InAl3B2N6 (Cm)

This crystal was modelled from GaAl3B2N6 (Cm; itself made from BN by substitution) by replacing Ga by In.

rev-vdW-DF2: plane-wave DFT (VASP), gave the structure
PBE0@PBE: hybrid DFT (GPAW), at the rev-vdW-DF2 geometry
r2SCAN+rVV10: meta-GGA DFT (VASP), relaxed for itself
PBE: plane-wave DFT (GPAW), at the rev-vdW-DF2 geometry

Computing times, on virtual CPUs of a shared server
Method | k-points | One run
rev-vdW-DF2 (VASP) | 10×10×10 | not given
PBE (GPAW) | 10×10×10 | 16 min on 8 CPUs
r2SCAN+rVV10 (VASP) | 10×10×10 | not given
PBE0@PBE (GPAW) | 5×5×5 | 29 min on 8 CPUs
One run is the wall time to compute the 12-atom cell from scratch, at fixed geometry with those k-points, plus any analysis of its bands, orbitals and charges, which differs between methods.

A machine-learned potential finds that this structure, once disturbed, distorts and gains at least 35 meV per atom.

The crystal is monoclinic (Cm). Its primitive cell in extended XYZ format, in Å:
12
Lattice="0 -2.803 0 -7.2522 1.4015 -0.4451 -2.8646 1.4015 -7.1194" pbc="T T T"
B -6.961 1.402 -0.954
B -3.452 0 -3.253
N -8.747 0 -7.212
N -2.232 0 -2.45
N -5.92 1.402 -6.934
N -7.365 0 -4.841
N -7.602 0 -1.445
N -3.987 -1.402 -3.597
Al -8.269 0 -3.269
Al -7.83 1.402 -6.472
Al -2.338 -1.402 -0.74
In -5.669 1.402 -4.815

In has 4 N at 2.08 to 2.20 Å; B has 3 N at 1.38 to 1.62 Å.

Band gap (eV): rev-vdW-DF2 gives 1.00, PBE0@PBE gives 3.06, r2SCAN+rVV10 gives 1.41, PBE gives 1.09
Formation energy (eV/atom): rev-vdW-DF2 gives −0.790
Volume per atom (Å³): rev-vdW-DF2 gives 11.76, r2SCAN+rVV10 gives 11.57
Harmonic-mean electron mass (m_e): rev-vdW-DF2 gives 0.447

In rev-vdW-DF2 the gap is direct; the valence edge is mainly N p. Local-orbital LDA in the program SIESTA disagrees on the formation energy, giving −1.135 eV/atom.